Relaxed structures: GaAl2Sb3

A uniaxial stress strained GaAl2Sb3 along [010]. Positive strain is tensile. Indices refer to the conventional cell of the ordered crystal (Imm2). On the cubic axes of the simpler crystal in which Al and Ga aren't told apart, [010] is of the type <110>. The atoms and the rest of the lattice relaxed, so that the only stress is the imposed one.

GaAl2Sb3 (Imm2), relaxed in PBE (VASP):
{"group": "Imm2", "cell": {"a": 4.408, "b": 13.21, "c": 6.219}, "sites": [["Al", "4d", 0, 0.1666, 0.0002], ["Ga", "2b", 0, 0.5, 0], ["Sb", "2a", 0, 0, 0.7493], ["Sb", "4d", 0, 0.3336, 0.7501]]}

GaAl2Sb3 (Imm2), -2% uniaxial strain along [010], relaxed in PBE (VASP):
{"group": "Imm2", "cell": {"a": 4.412, "b": 12.947, "c": 6.272}, "sites": [["Al", "4d", 0, 0.3335, 0.9982], ["Ga", "2a", 0, 0, 0.9988], ["Sb", "2b", 0, 0.5, 0.2525], ["Sb", "4d", 0, 0.1665, 0.2512]]}

GaAl2Sb3 (Imm2), -1% uniaxial strain along [010], relaxed in PBE (VASP):
{"group": "Imm2", "cell": {"a": 4.41, "b": 13.079, "c": 6.245}, "sites": [["Al", "4d", 0, 0.1665, 0.001], ["Ga", "2b", 0, 0.5, 0.0006], ["Sb", "2a", 0, 0, 0.7484], ["Sb", "4d", 0, 0.3335, 0.7494]]}

GaAl2Sb3 (Imm2), +1% uniaxial strain along [010], relaxed in PBE (VASP):
{"group": "Imm2", "cell": {"a": 4.407, "b": 13.343, "c": 6.191}, "sites": [["Al", "4d", 0, 0.1666, 0.9994], ["Ga", "2b", 0, 0.5, 0.9994], ["Sb", "2a", 0, 0, 0.7502], ["Sb", "4d", 0, 0.3336, 0.7508]]}

GaAl2Sb3 (Imm2), +2% uniaxial strain along [010], relaxed in PBE (VASP):
{"group": "Imm2", "cell": {"a": 4.406, "b": 13.475, "c": 6.163}, "sites": [["Al", "4d", 0, 0.1667, 0.0014], ["Ga", "2b", 0, 0.5, 0.0011], ["Sb", "2a", 0, 0, 0.2489], ["Sb", "4d", 0, 0.3337, 0.2486]]}

GaAl2Sb3 (Imm2), +2% uniaxial strain along [010], other dimensions held, relaxed in PBE (VASP):
{"group": "Imm2", "cell": {"a": 4.409, "b": 13.475, "c": 6.216}, "sites": [["Al", "4d", 0, 0.3333, 0.0012], ["Ga", "2a", 0, 0, 0.0011], ["Sb", "2b", 0, 0.5, 0.2491], ["Sb", "4d", 0, 0.1664, 0.2487]]}
